Relaxed structures: CaGeTe2

In CaGeTe2, every Te atom was replaced by S or Se. Each began in the structure of CaGeTe2, and the atoms and the lattice relaxed within its symmetry.

CaGeTe2 (Fd-3m), relaxed in r2SCAN (VASP):
{"group": "Fd-3m", "origin": 2, "cell": {"a": 12.429}, "sites": [["Ca", "16c", 0, 0, 0], ["Ge", "16d", 0, 0, 0.5], ["Te", "32e", 0.0055, 0.0055, 0.7445]]}

CaGeTe2 (Fd-3m), relaxed in vdW-DF3-opt2 (Quantum ESPRESSO):
{"group": "Fd-3m", "origin": 2, "cell": {"a": 12.362}, "sites": [["Ca", "16c", 0, 0, 0], ["Ge", "16d", 0, 0, 0.5], ["Te", "32e", 0.0048, 0.0048, 0.7452]]}

CaGeTe2 (Fd-3m), relaxed in LDA (Quantum ESPRESSO):
{"group": "Fd-3m", "origin": 2, "cell": {"a": 12.131}, "sites": [["Ca", "16c", 0, 0, 0], ["Ge", "16d", 0, 0, 0.5], ["Te", "32e", 0.0052, 0.0052, 0.7448]]}

CaGeS2 (Fd-3m), relaxed in PBEsol (GPAW):
{"group": "Fd-3m", "origin": 2, "cell": {"a": 11.05}, "sites": [["Ca", "16c", 0, 0, 0], ["Ge", "16d", 0, 0, 0.5], ["S", "32e", 0.0033, 0.0033, 0.7467]]}

CaGeS2 (Fd-3m), relaxed in vdW-DF3-opt2 (Quantum ESPRESSO):
{"group": "Fd-3m", "origin": 2, "cell": {"a": 11.127}, "sites": [["Ca", "16c", 0, 0, 0], ["Ge", "16d", 0, 0, 0.5], ["S", "32e", 0.0022, 0.0022, 0.7478]]}

CaGeSe2 (Fd-3m), relaxed in PBEsol (GPAW):
{"group": "Fd-3m", "origin": 2, "cell": {"a": 11.501}, "sites": [["Ca", "16d", 0, 0, 0.5], ["Ge", "16c", 0, 0, 0], ["Se", "32e", 0.004, 0.004, 0.246]]}

CaGeSe2 (Fd-3m), relaxed in vdW-DF3-opt2 (Quantum ESPRESSO):
{"group": "Fd-3m", "origin": 2, "cell": {"a": 11.589}, "sites": [["Ca", "16d", 0, 0, 0.5], ["Ge", "16c", 0, 0, 0], ["Se", "32e", 0.0029, 0.0029, 0.2471]]}

CaGeSe2 (Fd-3m), relaxed in LDA (Quantum ESPRESSO):
{"group": "Fd-3m", "origin": 2, "cell": {"a": 11.374}, "sites": [["Ca", "16c", 0, 0, 0], ["Ge", "16d", 0, 0, 0.5], ["Se", "32e", 0.0034, 0.0034, 0.7466]]}
